Computed properties of TaVN2 (P31m)

TaVN2 was derived from TaNbN2 (P31m; itself made from TaN by substitution) by replacing Nb by V.

How was it computed?
PBE: plane-wave DFT (VASP), gave the structure
PET-OMAD-S: machine-learned potential, relaxed for itself

Computing times, on virtual CPUs of a shared server
Method | k-points | One run
PBE (VASP) | 7×7×5 | not given
TPSS (Quantum ESPRESSO) | 7×7×5 | 7.1 min on 8 CPUs
PET-OMAD-S | n/a | under 1 s on 1 CPU
One run is the wall time to compute the 12-atom cell from scratch, at fixed geometry with those k-points, plus any analysis of its bands, orbitals and charges, which differs between methods.

The density of states is a broadened average over interpolated bands, and can be 20% or more from the value at the Fermi level itself.

Where are the atoms?
data_TaVN2
_symmetry_space_group_name_H-M 'P31m'
_symmetry_Int_Tables_number 157
_cell_length_a 5.101
_cell_length_b 5.101
_cell_length_c 5.602
_cell_angle_alpha 90
_cell_angle_beta 90
_cell_angle_gamma 120
loop_
_atom_site_label
_atom_site_fract_x
_atom_site_fract_y
_atom_site_fract_z
N1 0 0.3948 0.9911
N2 0 0.3795 0.5093
V1 0 0 0.4949
V2 0.3333 0.6667 0.7483
Ta1 0 0 0.9996
Ta2 0.3333 0.6667 0.2538

What does the calculation predict?
Formation energy (eV/atom): PBE gives −1.078, PET-OMAD-S gives −1.231
Volume per atom (Å³): PBE gives 10.52, PET-OMAD-S gives 10.21
Bulk modulus (GPa): PET-OMAD-S gives 289
Density of states within 0.4 eV of E_F (states/eV per atom): PBE gives 0.22

It has no band gap in PBE, and the states at the Fermi level are mainly V d.

What is known of its stability?
At 0 K, PET-OMAD-S finds no imaginary vibration in a supercell of 48 atoms.